Relaxed structures: ScInO3

In ScInO3, one In atom in 8 was replaced by Zn or Sn. All runs used one cell of 40 atoms, in which the atoms and the lattice relaxed.

Zn substituting for In in ScInO3 (R3c), 1 in 8, spin-polarized, relaxed in PBEsol (VASP):
{"group": "R3", "cell": {"a": 10.78, "c": 14.408}, "sites": [["In", "3a", 0, 0, 0.6399], ["In", "9b", 0.0012, 0.5008, 0.1416], ["In", "9b", 0.0025, 0.5016, 0.6416], ["O", "9b", 0.0037, 0.1493, 0.2507], ["O", "9b", 0.007, 0.3543, 0.751], ["O", "9b", 0.0085, 0.6535, 0.252], ["O", "9b", 0.0086, 0.8545, 0.7516], ["O", "9b", 0.0119, 0.1888, 0.5849], ["O", "9b", 0.0135, 0.8322, 0.086], ["O", "9b", 0.1743, 0.6895, 0.0844], ["O", "9b", 0.1749, 0.4859, 0.5841], ["Sc", "3a", 0, 0, 0.3514], ["Sc", "3a", 0, 0, 0.8537], ["Sc", "9b", 0.0062, 0.503, 0.8539], ["Sc", "9b", 0.1677, 0.832, 0.689], ["Zn", "3a", 0, 0, 0.1422]]}

Sn substituting for In in ScInO3 (R3c), 1 in 8, relaxed in PBEsol (VASP):
{"group": "R3", "cell": {"a": 10.851, "c": 14.437}, "sites": [["In", "3a", 0, 0, 0.6415], ["In", "9b", 0.1666, 0.3334, 0.9728], ["In", "9b", 0.1674, 0.3349, 0.4735], ["O", "9b", 0.0084, 0.356, 0.7514], ["O", "9b", 0.0091, 0.6534, 0.2521], ["O", "9b", 0.0091, 0.1511, 0.2497], ["O", "9b", 0.0107, 0.8564, 0.7521], ["O", "9b", 0.0124, 0.8285, 0.0862], ["O", "9b", 0.0131, 0.1888, 0.5853], ["O", "9b", 0.1748, 0.6886, 0.0847], ["O", "9b", 0.1756, 0.4864, 0.585], ["Sc", "3a", 0, 0, 0.3573], ["Sc", "3a", 0, 0, 0.8548], ["Sc", "9b", 0.0004, 0.4993, 0.3539], ["Sc", "9b", 0.1681, 0.8318, 0.1877], ["Sn", "3a", 0, 0, 0.1437]]}
